Relaxed structures: Zr4ZnInC2

In Zr4ZnInC2, a fraction x of the In atoms was replaced by Cd. Every composition used one cell of 16 atoms with 2 of these sites, and the atoms and the lattice relaxed.

Zr4ZnInC2 (Amm2), relaxed in r2SCAN (VASP):
{"group": "Amm2", "cell": {"a": 14.728, "b": 3.338, "c": 5.784}, "sites": [["C", "4c", 0.2439, 0, 0.6667], ["In", "2b", 0.5, 0, 0.3331], ["Zn", "2a", 0, 0, 0.0002], ["Zr", "4c", 0.1573, 0, 0.3333], ["Zr", "4c", 0.3282, 0, 0]]}

Zr4ZnInC2 (Amm2), relaxed in PBEsol (VASP):
{"group": "Amm2", "cell": {"a": 14.608, "b": 3.306, "c": 5.725}, "sites": [["C", "4c", 0.2436, 0, 0.3333], ["In", "2b", 0.5, 0, 0.667], ["Zn", "2a", 0, 0, 0], ["Zr", "4c", 0.1571, 0, 0.6667], ["Zr", "4c", 0.3282, 0, 0.9999]]}

Zr8Zn2CdInC4 (Imm2), relaxed in PBEsol (VASP):
{"group": "Imm2", "cell": {"a": 3.298, "b": 29.326, "c": 5.714}, "sites": [["C", "4d", 0, 0.1286, 0.3333], ["C", "4d", 0, 0.3717, 0.3334], ["Cd", "2b", 0, 0.5, 0.6692], ["In", "2a", 0, 0, 0.6635], ["Zn", "4d", 0, 0.25, 0], ["Zr", "4d", 0, 0.0862, 0.001], ["Zr", "4d", 0, 0.1716, 0.6665], ["Zr", "4d", 0, 0.3283, 0.6668], ["Zr", "4d", 0, 0.4137, 0.9993]]}
